Monoclinic Ti2RhAl5 from first principles

Ti2RhAl5 was built from Ti2CoAl5 (C2/m; itself made from Al by substitution) by replacing Co by Rh.

Method
Our DFT code relaxed the cell in r2SCAN, with our DFT code's soft PAW datasets, plane waves to 500 eV, Gaussian smearing of 0.1 eV. A copy was also relaxed with the hybrid HSE06 (our DFT code) and PBEsol (our DFT code).

Computing times, on virtual CPUs of a shared AMD EPYC server
Method | k-points | One run
r2SCAN (our DFT code) | 9×9×9 | 97 s on 1 CPU
PBEsol (our DFT code) | 9×9×9 | 49 s on 1 CPU
TM (VASP) | 9×9×9 | not given
HSE06 (our DFT code) | 7×7×7 | 51 s on 4 CPUs
RPA@r2SCAN (VASP) | n/a | not given
One run is the wall time to compute the 8-atom cell from scratch, at fixed geometry with those k-points, plus any analysis of its bands, orbitals and charges, which differs between methods. The RPA's time for a cell covers about twenty starts of its program, on the primitive cell and several k-meshes, which count as one run.

HSE06 tends to make a metal's bands too wide and its moments too large, so a GGA is often nearer to measurement. The density of states is a broadened average over interpolated bands, and can be 20% or more from the value at the Fermi level itself.

Structure
The crystal is monoclinic (C2/m). Its primitive cell in extended XYZ format, in Å:
8
Lattice="4.8483 -2.8122 0.0264 4.8483 2.8122 0.0264 -3.2069 0 4.4895" pbc="T T T"
Al 0 0 0
Al 2.424 -1.406 0.013
Al 4.848 0 0.026
Al 2.424 1.406 0.013
Al 3.245 0 2.271
Ti 0.821 -1.406 2.258
Ti 0.821 1.406 2.258
Rh -1.603 0 2.245

Properties
Formation energy (eV/atom): r2SCAN gives −0.434, HSE06 gives −0.467, PBEsol gives −0.400
Volume per atom (Å³): r2SCAN gives 15.36, HSE06 gives 15.36, PBEsol gives 15.24
Bulk modulus (GPa): r2SCAN gives 130, HSE06 gives 130, PBEsol gives 127
Density of states at E_F (states/eV per atom): r2SCAN gives 0.52, HSE06 gives 0.37, PBEsol gives 0.59
Shear modulus (GPa): r2SCAN gives 64, HSE06 gives 66, PBEsol gives 60
Debye temperature from elasticity (K): r2SCAN gives 505, HSE06 gives 511, PBEsol gives 486

It has no band gap in r2SCAN. It has none in HSE06 either.

Stability
At 0 K, PBEsol finds it unstable, with imaginary vibration at the zone centre (down to 62i cm⁻¹). The RPA's numerical error is about 5 meV per atom in a crystal with a clear gap and 15 in one without, or at times three times that, so it doesn't resolve smaller differences. In RPA@r2SCAN (VASP), at the r2SCAN geometry, this crystal's formation energy from the elements is −0.399 eV/atom.